Relaxed structures: KCl

In KCl, a fraction x of the K atoms was replaced by Cs. Every composition used one cell of 12 atoms with 6 of these sites, and the atoms and the lattice relaxed.

KCl (Pm-3m), relaxed in LDA (VASP):
{"group": "Pm-3m", "cell": {"a": 3.64}, "sites": [["Cl", "1b", 0.5, 0.5, 0.5], ["K", "1a", 0, 0, 0]]}

CsKCl2 (C2/m), relaxed in LDA (VASP):
{"group": "C2/m", "cell": {"a": 7.695, "b": 7.696, "c": 3.847, "beta": 90.01}, "sites": [["Cl", "4f", 0.25, 0.25, 0.5], ["Cs", "2b", 0, 0.5, 0], ["K", "2a", 0, 0, 0]]}

Cs5KCl6 (C2/m), relaxed in LDA (VASP):
{"group": "C2/m", "cell": {"a": 11.17, "b": 7.87, "c": 8.763, "beta": 108.57}, "sites": [["Cl", "4e", 0.25, 0.25, 0], ["Cl", "8j", 0.0809, 0.2587, 0.3236], ["Cs", "2a", 0, 0, 0], ["Cs", "4i", 0.1647, 0, 0.6652], ["Cs", "4i", 0.1686, 0.5, 0.6675], ["K", "2b", 0, 0.5, 0]]}

CsCl (Pm-3m), relaxed in LDA (VASP):
{"group": "Pm-3m", "cell": {"a": 3.975}, "sites": [["Cl", "1b", 0.5, 0.5, 0.5], ["Cs", "1a", 0, 0, 0]]}
